Relaxed structures: CaSrTi2O6

A uniaxial stress strained CaSrTi2O6 along [100]. Positive strain is tensile. Indices refer to the conventional cell of the ordered crystal (Pmm2). The atoms and the rest of the lattice relaxed, so that the only stress is the imposed one.

CaSrTi2O6 (Pmm2), +0.75% uniaxial strain along [100], relaxed in PBE (Quantum ESPRESSO):
{"group": "Pmm2", "cell": {"a": 3.911, "b": 7.755, "c": 4.047}, "sites": [["Ca", "1c", 0.5, 0, 0.3338], ["O", "1a", 0, 0, 0.9748], ["O", "1b", 0, 0.5, 0.9495], ["O", "2g", 0, 0.2461, 0.4525], ["O", "2h", 0.5, 0.2462, 0.9583], ["Sr", "1d", 0.5, 0.5, 0.4001], ["Ti", "2g", 0, 0.2476, 0.9001]]}

CaSrTi2O6 (Pmm2), +1.5% uniaxial strain along [100], relaxed in PBE (Quantum ESPRESSO):
{"group": "Pmm2", "cell": {"a": 3.94, "b": 7.747, "c": 4.027}, "sites": [["Ca", "1c", 0.5, 0, 0.3349], ["O", "1a", 0, 0, 0.9752], ["O", "1b", 0, 0.5, 0.9503], ["O", "2g", 0, 0.2465, 0.4513], ["O", "2h", 0.5, 0.246, 0.9556], ["Sr", "1d", 0.5, 0.5, 0.4024], ["Ti", "2g", 0, 0.2477, 0.9017]]}

CaSrTi2O6 (Pmm2), +2.25% uniaxial strain along [100], relaxed in PBE (Quantum ESPRESSO):
{"group": "Pmm2", "cell": {"a": 3.969, "b": 7.739, "c": 4.01}, "sites": [["Ca", "1c", 0.5, 0, 0.3356], ["O", "1a", 0, 0, 0.9758], ["O", "1b", 0, 0.5, 0.9511], ["O", "2g", 0, 0.2469, 0.4504], ["O", "2h", 0.5, 0.2457, 0.9533], ["Sr", "1d", 0.5, 0.5, 0.4042], ["Ti", "2g", 0, 0.2477, 0.903]]}

CaSrTi2O6 (Pmm2), +2.25% uniaxial strain along [100], other dimensions held, relaxed in PBE (Quantum ESPRESSO):
{"group": "Pmm2", "cell": {"a": 3.969, "b": 7.761, "c": 4.072}, "sites": [["Ca", "1c", 0.5, 0, 0.3242], ["O", "1a", 0, 0, 0.9791], ["O", "1b", 0, 0.5, 0.9541], ["O", "2g", 0, 0.2472, 0.4561], ["O", "2h", 0.5, 0.2462, 0.9578], ["Sr", "1d", 0.5, 0.5, 0.3962], ["Ti", "2g", 0, 0.248, 0.8992]]}
